Computed properties of MgY2SiO6 (I4/m)

MgY2SiO6 was built from MgLa2SiO6 (I4/m; itself made from LaAlO3 by substitution) by replacing La by Y.

Structure relaxed by HSE06 in the program VASP. Relaxed separately: r2SCAN (VASP) and the machine-learned potential MACE-MPA-0.

Computing times, on virtual CPUs of a shared AMD EPYC server
Method | k-points | One run
HSE06 (VASP) | 3×3×3 | not given
r2SCAN (VASP) | 7×7×7 | not given
TASK (GPAW) | 7×7×7 | 6 min on 4 CPUs
HSE06+BSE (VASP) | 6×6×6 | not given
MACE-MPA-0 | n/a | under 1 s on 1 CPU
One run is the wall time to compute the 10-atom cell from scratch, at fixed geometry with those k-points, plus any analysis of its bands, orbitals and charges, which differs between methods. Semilocal runs correct the energies, forces and stresses of HSE06 (VASP) for a coarse k-mesh, and a single run's time leaves them out. The time of a method with +BSE in its name includes its semilocal bands and screening, but not the run whose gap it borrows.

A machine-learned potential finds that this structure, once disturbed, distorts and gains at least 30 meV per atom. The HSE06 k-mesh is coarse, which can put its gap about 0.05 eV off.

The crystal is tetragonal (I4/m). Its primitive cell in fractional coordinates:
a, b, c = 5.236, 5.236, 5.236 Å; α, β, γ = 120.28°, 120.28°, 89.51°
O 0.828 0.2956 0.1236
O 0.172 0.7044 0.8764
O 0.2956 0.172 0.4676
O 0.7044 0.828 0.5324
O 0.7639 0.7639 0
O 0.2361 0.2361 0
Mg 0.5 0.5 0
Si 0 0 0
Y 0.75 0.25 0.5
Y 0.25 0.75 0.5

Y has 8 O at 2.32 to 2.61 Å; Mg has 6 O at 1.96 to 2.01 Å; Si has 6 O at 1.76 to 1.78 Å.

At 0 K, PBEsol in the program VASP finds it unstable, with imaginary vibration at the zone centre (down to 171i cm⁻¹).

Band gap (eV): HSE06 gives 5.29, r2SCAN gives 4.19
Formation energy (eV/atom): HSE06 gives −3.301, r2SCAN gives −3.461, MACE-MPA-0 gives −3.233
Volume per atom (Å³): HSE06 gives 10.11, r2SCAN gives 10.16, MACE-MPA-0 gives 10.49
Harmonic-mean electron mass (m_e): r2SCAN gives 0.651

In HSE06 the gap is indirect; the valence edge is mainly O p; the conduction edge is mainly Y d. Excitons were added by the Bethe-Salpeter equation (HSE06+BSE, in VASP), on PBEsol bands moved rigidly to the gap of HSE06. The equation's k-mesh and limited bands can put its refractive index 5% off, or 10% near the absorption edge. HSE06's gap is often 1 to 3 eV too narrow in a wide-gap crystal, and about 1 eV in a thin film, which puts the excitons too low by as much, and an index up to 15% too high. In HSE06+BSE, the mean refractive index at 589 nm is 2.09.